Relaxed structures: BaSr2Ti3O9

In BaSr2Ti3O9, every Ti atom was replaced by Zr, Sn, Hf or Pb. Each began in the structure of BaSr2Ti3O9, and the atoms and the lattice relaxed within its symmetry.

BaSr2Ti3O9 (P-3m1), relaxed in PBE:
{"group": "P-3m1", "cell": {"a": 5.609, "c": 6.864}, "sites": [["Ba", "1b", 0, 0, 0.5], ["O", "3f", 0, 0.5, 0.5], ["O", "6i", 0.168, 0.3361, 0.8366], ["Sr", "2d", "1/3", "2/3", 0.1644], ["Ti", "1a", 0, 0, 0], ["Ti", "2d", "1/3", "2/3", 0.6678]]}

BaSr2Hf3O9 (P-3m1), unstable to distortion according to a learned potential, relaxed in PBE:
{"group": "P-3m1", "cell": {"a": 5.897, "c": 7.219}, "sites": [["Ba", "1b", 0, 0, 0.5], ["Hf", "1a", 0, 0, 0], ["Hf", "2d", "1/3", "2/3", 0.6662], ["O", "3f", 0, 0.5, 0.5], ["O", "6i", 0.1682, 0.3363, 0.8366], ["Sr", "2d", "1/3", "2/3", 0.1589]]}

BaSr2Pb3O9 (P-3m1), unstable to distortion according to a learned potential, relaxed in PBE:
{"group": "P-3m1", "cell": {"a": 6.093, "c": 7.491}, "sites": [["Ba", "1b", 0, 0, 0.5], ["O", "3f", 0, 0.5, 0.5], ["O", "6i", 0.1718, 0.3435, 0.8432], ["Pb", "1a", 0, 0, 0], ["Pb", "2d", "1/3", "2/3", 0.6633], ["Sr", "2d", "1/3", "2/3", 0.1376]]}

BaSr2Pb3O9 (P-3m1), held on the lattice of BaSr2Ti3O9, relaxed in PBE:
{"group": "P-3m1", "cell": {"a": 5.609, "c": 6.863}, "sites": [["Ba", "1b", 0, 0, 0.5], ["O", "3f", 0, 0.5, 0.5], ["O", "6i", 0.1704, 0.3408, 0.8408], ["Pb", "1a", 0, 0, 0], ["Pb", "2d", "1/3", "2/3", 0.6663], ["Sr", "2d", "1/3", "2/3", 0.1599]]}
